Relaxed structures: HfTaNb2Si4

Hydrostatic pressure was applied to HfTaNb2Si4. The atoms and the lattice relaxed at each pressure.

HfTaNb2Si4 (Pmmm), at 5 GPa, relaxed in PBE (VASP):
{"group": "Pmmm", "cell": {"a": 3.595, "b": 4.642, "c": 7.559}, "sites": [["Hf", "1g", 0, 0.5, 0.5], ["Nb", "1b", 0.5, 0, 0], ["Nb", "1d", 0.5, 0, 0.5], ["Si", "2q", 0, 0, 0.2482], ["Si", "2t", 0.5, 0.5, 0.2452], ["Ta", "1e", 0, 0.5, 0]]}

HfTaNb2Si4 (Pmmm), at 10 GPa, relaxed in PBE (VASP):
{"group": "Pmmm", "cell": {"a": 3.572, "b": 4.578, "c": 7.508}, "sites": [["Hf", "1g", 0, 0.5, 0.5], ["Nb", "1b", 0.5, 0, 0], ["Nb", "1d", 0.5, 0, 0.5], ["Si", "2q", 0, 0, 0.2482], ["Si", "2t", 0.5, 0.5, 0.2456], ["Ta", "1e", 0, 0.5, 0]]}

HfTaNb2Si4 (Pmmm), at 20 GPa, relaxed in PBE (VASP):
{"group": "Pmmm", "cell": {"a": 3.531, "b": 4.471, "c": 7.418}, "sites": [["Hf", "1g", 0, 0.5, 0.5], ["Nb", "1b", 0.5, 0, 0], ["Nb", "1d", 0.5, 0, 0.5], ["Si", "2q", 0, 0, 0.2482], ["Si", "2t", 0.5, 0.5, 0.2461], ["Ta", "1e", 0, 0.5, 0]]}
